Relaxed structures: Zr4BN3

One point defect at a time was put into Zr4BN3: B vacancy; N vacancy. The perfect cell has 32 atoms. Its lattice was held, and the atoms relaxed.

A neutral B vacancy in Zr4BN3 (Pm-3m), 32-atom cell, relaxed in r2SCAN:
{"group": "Im-3m", "cell": {"a": 9.312}, "sites": [["B", "6b", 0, 0, 0.5], ["N", "24h", 0, 0.2481, 0.2481], ["Zr", "8c", 0.25, 0.25, 0.25], ["Zr", "12d", 0, 0.25, 0.5], ["Zr", "12e", 0, 0, 0.2544]]}

A neutral B vacancy in Zr4BN3 (Pm-3m), 32-atom cell, relaxed in PBEsol:
{"group": "Im-3m", "cell": {"a": 9.237}, "sites": [["B", "6b", 0, 0, 0.5], ["N", "24h", 0, 0.2482, 0.2482], ["Zr", "8c", 0.25, 0.25, 0.25], ["Zr", "12d", 0, 0.25, 0.5], ["Zr", "12e", 0, 0, 0.2535]]}

A neutral B vacancy in Zr4BN3 (Pm-3m), 32-atom cell, relaxed in r2SCAN+SOC:
{"group": "Im-3m", "cell": {"a": 9.311}, "sites": [["B", "6b", 0, 0, 0.5], ["N", "24h", 0, 0.2481, 0.2481], ["Zr", "8c", 0.25, 0.25, 0.25], ["Zr", "12d", 0, 0.25, 0.5], ["Zr", "12e", 0, 0, 0.2544]]}

A neutral N vacancy in Zr4BN3 (Pm-3m), 32-atom cell, relaxed in r2SCAN:
{"group": "I4/mmm", "cell": {"a": 9.312, "c": 9.312}, "sites": [["B", "8h", 0.2488, 0.2488, 0.5], ["N", "2a", 0, 0, 0], ["N", "4c", 0, 0.5, 0], ["N", "16n", 0, 0.2497, 0.2495], ["Zr", "4d", 0, 0.5, 0.25], ["Zr", "4e", 0, 0, 0.242], ["Zr", "8f", 0.25, 0.25, 0.25], ["Zr", "8i", 0, 0.2488, 0], ["Zr", "8j", 0, 0.2601, 0.5]]}

A neutral N vacancy in Zr4BN3 (Pm-3m), 32-atom cell, relaxed in PBEsol:
{"group": "I4/mmm", "cell": {"a": 9.237, "c": 9.237}, "sites": [["B", "8h", 0.249, 0.249, 0.5], ["N", "2a", 0, 0, 0], ["N", "4c", 0, 0.5, 0], ["N", "16n", 0, 0.2493, 0.2501], ["Zr", "4d", 0, 0.5, 0.25], ["Zr", "4e", 0, 0, 0.2406], ["Zr", "8f", 0.25, 0.25, 0.25], ["Zr", "8i", 0, 0.2489, 0], ["Zr", "8j", 0, 0.26, 0.5]]}

A neutral N vacancy in Zr4BN3 (Pm-3m), 32-atom cell, relaxed in r2SCAN+SOC:
{"group": "I4/mmm", "cell": {"a": 9.311, "c": 9.311}, "sites": [["B", "8h", 0.2487, 0.2487, 0.5], ["N", "2a", 0, 0, 0], ["N", "4c", 0, 0.5, 0], ["N", "16n", 0, 0.2497, 0.2495], ["Zr", "4d", 0, 0.5, 0.25], ["Zr", "4e", 0, 0, 0.2422], ["Zr", "8f", 0.25, 0.25, 0.25], ["Zr", "8i", 0, 0.2488, 0], ["Zr", "8j", 0, 0.2601, 0.5]]}
